Relaxed structures: CdHg2S2Se

In CdHg2S2Se, one Se atom in 4 was replaced by Cl, Br or Sb. All runs used one cell of 24 atoms, in which the atoms and the lattice relaxed.

CdHg2S2Se (C2), relaxed in r2SCAN+D3(BJ)-ATM:
{"group": "C2", "cell": {"a": 7.02, "b": 4.322, "c": 9.744, "beta": 95.05}, "sites": [["Cd", "2b", 0, 0.6332, 0.5], ["Hg", "4c", 0.1468, 0.1446, 0.1755], ["S", "4c", 0.2391, 0.2821, 0.6524], ["Se", "2a", 0, 0.5134, 0]]}

Cl substituting for Se in CdHg2S2Se (C2), 1 in 4, relaxed in r2SCAN+D3(BJ):
24
Lattice="-6.9481 -4.1563 -0.2364 6.9481 -4.1563 0.2364 0.2934 4.1563 9.7964" pbc="T T T"
Se -3.474 -4.311 -0.118
Cl 3.474 -4.211 0.118
Se 0.05 -2.176 0.074
Hg -4.489 -2.708 1.515
Hg -1.085 -4.804 1.662
Hg -0.998 -0.595 1.701
Hg 2.21 -2.892 2.076
S -1.741 -3.195 3.337
S 1.681 -5.336 3.437
S 5.059 -3.109 3.423
S 1.637 -0.904 3.556
Cd -3.34 -0.527 4.737
Cd 0.147 -2.584 4.898
Cd 0.147 1.25 4.898
Cd 3.633 -0.527 5.059
S -1.343 -0.904 6.241
S 2.035 -3.195 6.459
S 5.561 -1.179 6.596
S 2.183 1.047 6.61
Hg -1.916 -2.892 7.72
Hg -5.569 -0.647 7.899
Hg -2.166 1.448 8.045
Hg 1.292 -0.595 8.095
Se 0.243 -2.176 9.722

Cl substituting for Se in CdHg2S2Se (C2), 1 in 4, relaxed in rVV10:
24
Lattice="-7.0719 -4.2496 -0.2019 7.0719 -4.2496 0.2019 0.2456 4.2496 9.9229" pbc="T T T"
Se -3.536 -4.419 -0.101
Cl 3.536 -4.437 0.101
Se 0.072 -2.262 0.088
Hg -4.578 -2.771 1.572
Hg -1.102 -4.928 1.692
Hg -1.028 -0.636 1.729
Hg 2.342 -2.874 2.037
S -1.788 -3.267 3.378
S 5.122 -3.187 3.415
S 1.679 -5.432 3.462
S 1.656 -0.925 3.619
Cd -3.442 -0.516 4.806
Cd 0.123 -2.632 4.961
Cd 0.123 1.34 4.961
Cd 3.688 -0.516 5.116
S -1.411 -0.925 6.304
S 2.034 -3.267 6.545
S 5.639 -1.182 6.663
S 2.196 1.063 6.71
Hg -2.096 -2.874 7.886
Hg -5.724 -0.679 8.029
Hg -2.249 1.479 8.149
Hg 1.274 -0.636 8.194
Se 0.174 -2.262 9.835

Cl substituting for Se in CdHg2S2Se (C2), 1 in 4, relaxed in r2SCAN+D3(BJ)-ATM:
24
Lattice="-6.9678 -4.2012 -0.2483 6.9678 -4.2012 0.2483 0.3103 4.2012 9.8201" pbc="T T T"
Se -3.484 -4.319 -0.124
Cl 3.484 -4.17 0.124
Se 0.051 -2.174 0.078
Hg -4.478 -2.728 1.521
Hg -1.061 -4.848 1.663
Hg -0.985 -0.593 1.702
Hg 2.251 -2.928 2.113
S -1.724 -3.259 3.346
S 5.097 -3.169 3.449
S 1.705 -5.418 3.457
S 1.663 -0.947 3.572
Cd -3.342 -0.53 4.743
Cd 0.155 -2.607 4.91
Cd 0.155 1.267 4.91
Cd 3.653 -0.53 5.077
S -1.353 -0.947 6.248
S 2.034 -3.259 6.474
S 5.573 -1.217 6.611
S 2.181 1.033 6.62
Hg -1.941 -2.928 7.707
Hg -5.596 -0.647 7.909
Hg 1.295 -0.593 8.118
Hg -2.179 1.474 8.05
Se 0.26 -2.174 9.742

Br substituting for Se in CdHg2S2Se (C2), 1 in 4, relaxed in r2SCAN+D3(BJ):
24
Lattice="-6.9904 -4.1748 -0.2441 6.9904 -4.1748 0.2441 0.3047 4.1748 9.8385" pbc="T T T"
Se -3.495 -4.34 -0.122
Br 3.495 -4.202 0.122
Se 0.036 -2.169 0.067
Hg -4.498 -2.745 1.529
Hg -1.087 -4.827 1.669
Hg -0.971 -0.584 1.72
Hg 2.122 -2.921 2.134
S -1.731 -3.222 3.356
S 1.716 -5.386 3.459
S 5.141 -3.127 3.467
S 1.671 -0.906 3.586
Cd -3.357 -0.504 4.742
Cd 0.152 -2.57 4.919
Cd 0.152 1.273 4.919
Cd 3.662 -0.504 5.097
S -1.366 -0.906 6.252
S 2.036 -3.222 6.483
S 5.579 -1.212 6.624
S 2.155 1.048 6.615
Hg -1.817 -2.921 7.704
Hg -5.598 -0.653 7.925
Hg 1.276 -0.584 8.119
Hg -2.188 1.429 8.066
Se 0.269 -2.169 9.771

Br substituting for Se in CdHg2S2Se (C2), 1 in 4, relaxed in rVV10:
24
Lattice="-7.1342 -4.251 -0.2064 7.1342 -4.251 0.2064 0.2538 4.251 9.9555" pbc="T T T"
Se -3.567 -4.473 -0.103
Br 3.567 -4.423 0.103
Se 0.036 -2.256 0.073
Hg -4.612 -2.821 1.582
Hg -1.122 -4.934 1.696
Hg -0.997 -0.632 1.768
Hg 2.246 -2.886 2.055
S -1.791 -3.267 3.396
S 1.728 -5.435 3.464
S 5.246 -3.182 3.479
S 1.703 -0.937 3.628
Cd -3.467 -0.489 4.81
Cd 0.127 -2.612 4.978
Cd 0.127 1.42 4.978
Cd 3.721 -0.489 5.146
S -1.449 -0.937 6.327
S 2.045 -3.267 6.56
S 5.66 -1.184 6.698
S 2.142 1.069 6.683
Hg -1.993 -2.886 7.901
Hg -5.759 -0.683 8.053
Hg 1.251 -0.632 8.188
Hg -2.268 1.43 8.167
Se 0.218 -2.256 9.883

Br substituting for Se in CdHg2S2Se (C2), 1 in 4, relaxed in r2SCAN+D3(BJ)-ATM:
24
Lattice="-7.0259 -4.2175 -0.2547 7.0259 -4.2175 0.2547 0.3201 4.2175 9.865" pbc="T T T"
Se -3.513 -4.356 -0.127
Se 0.011 -2.158 0.045
Br 3.513 -4.104 0.127
Hg -4.485 -2.773 1.536
Hg -1.059 -4.859 1.683
Hg -0.963 -0.576 1.711
Hg 2.085 -2.992 2.16
S -1.72 -3.279 3.377
S 1.767 -5.478 3.484
S 5.215 -3.19 3.507
S 1.708 -0.953 3.582
Cd -3.357 -0.507 4.755
Cd 0.16 -2.565 4.933
Cd 0.16 1.295 4.933
Cd 3.677 -0.507 5.11
S -1.388 -0.953 6.283
S 2.041 -3.279 6.488
S 5.579 -1.261 6.636
S 2.131 1.028 6.613
Hg -1.765 -2.992 7.705
Hg -5.647 -0.642 7.927
Hg -2.221 1.444 8.074
Hg 1.283 -0.576 8.154
Se 0.309 -2.158 9.82

Sb substituting for Se in CdHg2S2Se (C2), 1 in 4, spin-polarized, relaxed in r2SCAN+D3(BJ):
24
Lattice="-6.9787 -4.3497 -0.3089 6.9787 -4.3497 0.3089 0.3946 4.3497 9.7771" pbc="T T T"
Se -3.489 -4.436 -0.154
Se 0.021 -6.573 0.031
Sb 3.489 -4.506 0.154
Hg -4.416 -2.858 1.558
Hg -0.931 -4.979 1.699
Hg -0.967 -0.641 1.659
Hg 2.507 -2.737 1.875
S -1.672 -3.394 3.316
S 1.795 -5.652 3.514
S 1.76 -1.125 3.52
S 5.283 -3.39 3.576
Cd -3.296 -0.545 4.711
Cd 0.197 -2.707 4.889
Cd 0.197 1.494 4.889
Cd 3.691 -0.545 5.066
S -1.366 -1.125 6.257
S 2.067 -3.394 6.462
S 2.09 0.96 6.51
S 5.578 -1.302 6.572
Hg -5.653 -0.629 7.769
Hg -2.113 -2.737 7.902
Hg -2.168 1.492 7.91
Hg 1.362 -0.641 8.119
Se 0.374 2.127 9.746

Sb substituting for Se in CdHg2S2Se (C2), 1 in 4, spin-polarized, relaxed in rVV10 (doubtful):
24
Lattice="-7.064 -4.3904 -0.2777 7.064 -4.3904 0.2777 0.3476 4.3904 9.9615" pbc="T T T"
Se -3.532 -4.506 -0.139
Se -0.02 -6.69 0.014
Sb 3.532 -4.571 0.139
Hg -4.512 -2.894 1.61
Hg -0.986 -5.055 1.739
Hg -1.015 -0.66 1.684
Hg 2.558 -2.778 1.927
S -1.723 -3.407 3.38
S 1.78 -5.657 3.548
S 5.328 -3.396 3.626
S 1.755 -1.115 3.574
Cd -3.362 -0.54 4.814
Cd 0.174 -2.719 4.981
Cd 0.174 1.544 4.981
Cd 3.71 -0.54 5.148
S -1.407 -1.115 6.388
S 2.071 -3.407 6.582
S 2.083 0.994 6.614
S 5.632 -1.267 6.691
Hg -5.73 -0.665 7.945
Hg -2.21 -2.778 8.035
Hg -2.204 1.497 8.074
Hg 1.362 -0.66 8.277
Se 0.368 2.091 9.947

Sb substituting for Se in CdHg2S2Se (C2), 1 in 4, spin-polarized, relaxed in r2SCAN+D3(BJ)-ATM:
24
Lattice="-6.9848 -4.3897 -0.3203 6.9848 -4.3897 0.3203 0.4099 4.3897 9.7977" pbc="T T T"
Se -3.492 -4.461 -0.16
Se 0.02 -6.613 0.032
Sb 3.492 -4.532 0.16
Hg -4.399 -2.882 1.557
Hg -0.909 -5.017 1.708
Hg -0.948 -0.637 1.661
Hg 2.527 -2.757 1.885
S -1.658 -3.442 3.327
S 1.813 -5.724 3.526
S 1.778 -1.15 3.533
S 5.301 -3.438 3.596
Cd -3.293 -0.552 4.715
Cd 0.205 -2.72 4.899
Cd 0.205 1.509 4.899
Cd 3.703 -0.552 5.083
S -1.368 -1.15 6.265
S 2.068 -3.442 6.47
S 2.094 0.951 6.522
S 5.582 -1.334 6.592
Hg -5.666 -0.627 7.769
Hg -2.117 -2.757 7.913
Hg -2.176 1.508 7.92
Hg 1.357 -0.637 8.136
Se 0.389 2.167 9.766
